Relaxed structures: InGa5P3As3

One point defect at a time was put into InGa5P3As3: P-on-Ga antisite (next to 3 As and 1 P); As-on-Ga antisite (next to 4 As). The perfect cell has 24 atoms. Its lattice was held, and the atoms relaxed.

InGa5P3As3 (Pmm2), relaxed in SOGGA (VASP):
{"group": "Pmm2", "cell": {"a": 3.96, "b": 11.884, "c": 5.598}, "sites": [["As", "1b", 0, 0.5, 0.2563], ["As", "2h", 0.5, 0.3302, 0.7563], ["Ga", "1d", 0.5, 0.5, 0.5096], ["Ga", "2g", 0, 0.3309, 0.0095], ["Ga", "2h", 0.5, 0.1667, 0.4905], ["In", "1a", 0, 0, 0.9907], ["P", "1c", 0.5, 0, 0.7155], ["P", "2g", 0, 0.172, 0.2576]]}

InGa5P3As3 (Pmm2), relaxed in PBEsol+D3(BJ) (SIESTA):
{"group": "Pmm2", "cell": {"a": 3.962, "b": 11.889, "c": 5.599}, "sites": [["As", "1b", 0, 0.5, 0.2563], ["As", "2h", 0.5, 0.3302, 0.7563], ["Ga", "1d", 0.5, 0.5, 0.5098], ["Ga", "2g", 0, 0.331, 0.0093], ["Ga", "2h", 0.5, 0.1669, 0.4906], ["In", "1a", 0, 0, 0.9909], ["P", "1c", 0.5, 0, 0.7161], ["P", "2g", 0, 0.1719, 0.2573]]}

A neutral P-on-Ga antisite (next to 3 As and 1 P) in InGa5P3As3 (Pmm2), 24-atom cell, relaxed in r2SCAN (our DFT code):
24
Lattice="-3.9815 0 -5.638 3.9815 0 -5.638 0 -11.9483 0" pbc="T T T"
Ga 0 -8.005 -11.169
P 0 -2.083 -9.964
P 0 -9.914 -9.829
As 0 -6.023 -9.739
Ga -2.001 -6.001 -8.353
Ga 2.001 -6.001 -8.353
P -1.959 -0.009 -7.282
P 1.959 -0.009 -7.282
As -2.005 -8.014 -6.971
As 2.005 -8.014 -6.971
As -1.94 -3.91 -7.009
As 1.94 -3.91 -7.009
In 0 -11.933 -5.688
Ga 0 -7.988 -5.574
Ga 0 -3.957 -5.528
P 0 -9.883 -4.176
As 0 -5.978 -4.158
P 0 -2.048 -4.18
Ga -2 -9.942 -2.871
Ga 2 -9.942 -2.871
Ga -2.008 -1.999 -2.915
Ga 2.008 -1.999 -2.915
In 0 -11.93 -0.138
P 0 -3.888 -0.009

A neutral P-on-Ga antisite (next to 3 As and 1 P) in InGa5P3As3 (Pmm2), 24-atom cell, relaxed in PBEsol (our DFT code):
24
Lattice="-3.9727 0 -5.6205 3.9727 0 -5.6205 0 -11.9257 0" pbc="T T T"
Ga 0 -7.983 -11.185
P 0 -3.928 -11.194
P 0 -2.09 -9.894
P 0 -9.891 -9.827
As 0 -5.976 -9.748
Ga -1.999 -5.967 -8.334
Ga 1.999 -5.967 -8.334
P -1.949 -0.004 -7.252
P 1.949 -0.004 -7.252
As -1.981 -7.995 -6.978
As 1.981 -7.995 -6.978
As -1.935 -3.909 -6.966
As 1.935 -3.909 -6.966
In 0 -11.914 -5.663
Ga 0 -7.98 -5.555
Ga 0 -3.944 -5.492
P 0 -9.869 -4.164
P 0 -2.036 -4.154
As 0 -5.97 -4.149
Ga -2.001 -9.93 -2.877
Ga 2.001 -9.93 -2.877
Ga -1.999 -1.994 -2.888
Ga 1.999 -1.994 -2.888
In 0 -0.003 -0.137

A neutral P-on-Ga antisite (next to 3 As and 1 P) in InGa5P3As3 (Pmm2), 24-atom cell, relaxed in SOGGA (VASP):
24
Lattice="-3.9603 0 -5.5975 3.9603 0 -5.5975 0 -11.884 0" pbc="T T T"
P 0 -3.895 -11.166
Ga 0 -7.96 -11.121
P 0 -2.083 -9.867
P 0 -9.864 -9.781
As 0 -5.955 -9.706
Ga -1.989 -5.95 -8.297
Ga 1.989 -5.95 -8.297
P -1.943 -0.007 -7.226
P 1.943 -0.007 -7.226
As -1.981 -7.97 -6.942
As 1.981 -7.97 -6.942
As -1.934 -3.89 -6.936
As 1.934 -3.89 -6.936
In 0 -11.872 -5.641
Ga 0 -7.952 -5.534
Ga 0 -3.929 -5.47
P 0 -9.834 -4.145
As 0 -5.949 -4.129
P 0 -2.029 -4.136
Ga -1.996 -9.894 -2.864
Ga 1.996 -9.894 -2.864
Ga -1.996 -1.988 -2.883
Ga 1.996 -1.988 -2.883
In 0 -0.004 -0.14

A neutral P-on-Ga antisite (next to 3 As and 1 P) in InGa5P3As3 (Pmm2), 24-atom cell, relaxed in PBEsol+D3(BJ) (SIESTA):
24
Lattice="-3.9616 0 -5.5994 3.9616 0 -5.5994 0 -11.889 0" pbc="T T T"
P 0 -3.895 -11.179
Ga 0 -7.967 -11.116
P 0 -2.078 -9.884
P 0 -9.875 -9.782
As 0 -5.971 -9.7
Ga -1.99 -5.957 -8.294
Ga 1.99 -5.957 -8.294
P -1.942 -0.006 -7.227
P 1.942 -0.006 -7.227
As -1.985 -7.975 -6.938
As 1.985 -7.975 -6.938
As -1.926 -3.888 -6.949
As 1.926 -3.888 -6.949
In 0 -11.875 -5.64
Ga 0 -7.953 -5.534
Ga 0 -3.93 -5.472
P 0 -9.839 -4.145
As 0 -5.95 -4.129
P 0 -2.026 -4.137
Ga -1.997 -9.895 -2.861
Ga 1.997 -9.895 -2.861
Ga -2.004 -1.988 -2.892
Ga 2.004 -1.988 -2.892
In 0 -0.002 -0.145

A neutral As-on-Ga antisite (next to 4 As) in InGa5P3As3 (Pmm2), 24-atom cell, relaxed in r2SCAN (our DFT code):
{"group": "Amm2", "cell": {"a": 11.948, "b": 7.963, "c": 11.276}, "sites": [["As", "2b", 0.5, 0, 0.9943], ["As", "4c", 0.318, 0, 0.8669], ["As", "4c", 0.33, 0, 0.3723], ["As", "4e", 0.5, 0.2393, 0.6296], ["Ga", "2b", 0.5, 0, 0.4946], ["Ga", "4c", 0.1631, 0, 0.0046], ["Ga", "4c", 0.1663, 0, 0.5048], ["Ga", "8f", 0.3277, 0.2492, 0.2457], ["In", "4d", 0, 0.2496, 0.7545], ["P", "2a", 0, 0, 0.3918], ["P", "2a", 0, 0, 0.8912], ["P", "8f", 0.1712, 0.249, 0.1201]]}

A neutral As-on-Ga antisite (next to 4 As) in InGa5P3As3 (Pmm2), 24-atom cell, relaxed in PBEsol (our DFT code):
{"group": "Amm2", "cell": {"a": 11.926, "b": 7.945, "c": 11.241}, "sites": [["As", "2b", 0.5, 0, 0.9945], ["As", "4c", 0.3194, 0, 0.8678], ["As", "4c", 0.3294, 0, 0.372], ["As", "4e", 0.5, 0.2389, 0.6285], ["Ga", "2b", 0.5, 0, 0.4927], ["Ga", "4c", 0.1632, 0, 0.0058], ["Ga", "4c", 0.1659, 0, 0.5048], ["Ga", "8f", 0.3278, 0.2488, 0.2453], ["In", "4d", 0, 0.2498, 0.7548], ["P", "2a", 0, 0, 0.3916], ["P", "2a", 0, 0, 0.8914], ["P", "8f", 0.1708, 0.2497, 0.1204]]}

A neutral As-on-Ga antisite (next to 4 As) in InGa5P3As3 (Pmm2), 24-atom cell, relaxed in SOGGA (VASP):
{"group": "Amm2", "cell": {"a": 11.884, "b": 7.921, "c": 11.195}, "sites": [["As", "2b", 0.5, 0, 0.9941], ["As", "4c", 0.3191, 0, 0.8677], ["As", "4c", 0.3293, 0, 0.372], ["As", "4e", 0.5, 0.2389, 0.6283], ["Ga", "2b", 0.5, 0, 0.4927], ["Ga", "4c", 0.163, 0, 0.0061], ["Ga", "4c", 0.1658, 0, 0.5051], ["Ga", "8f", 0.3276, 0.2486, 0.2451], ["In", "4d", 0, 0.2498, 0.7549], ["P", "2a", 0, 0, 0.3918], ["P", "2a", 0, 0, 0.8915], ["P", "8f", 0.1707, 0.2497, 0.1204]]}

A neutral As-on-Ga antisite (next to 4 As) in InGa5P3As3 (Pmm2), 24-atom cell, relaxed in PBEsol+D3(BJ) (SIESTA):
{"group": "Amm2", "cell": {"a": 11.889, "b": 7.923, "c": 11.199}, "sites": [["As", "2b", 0.5, 0, 0.9937], ["As", "4c", 0.3181, 0, 0.8672], ["As", "4c", 0.3293, 0, 0.3723], ["As", "4e", 0.5, 0.2386, 0.6294], ["Ga", "2b", 0.5, 0, 0.4932], ["Ga", "4c", 0.1628, 0, 0.0057], ["Ga", "4c", 0.1659, 0, 0.5051], ["Ga", "8f", 0.3275, 0.2486, 0.2454], ["In", "4d", 0, 0.2498, 0.7546], ["P", "2a", 0, 0, 0.3914], ["P", "2a", 0, 0, 0.8909], ["P", "8f", 0.1705, 0.2494, 0.1202]]}
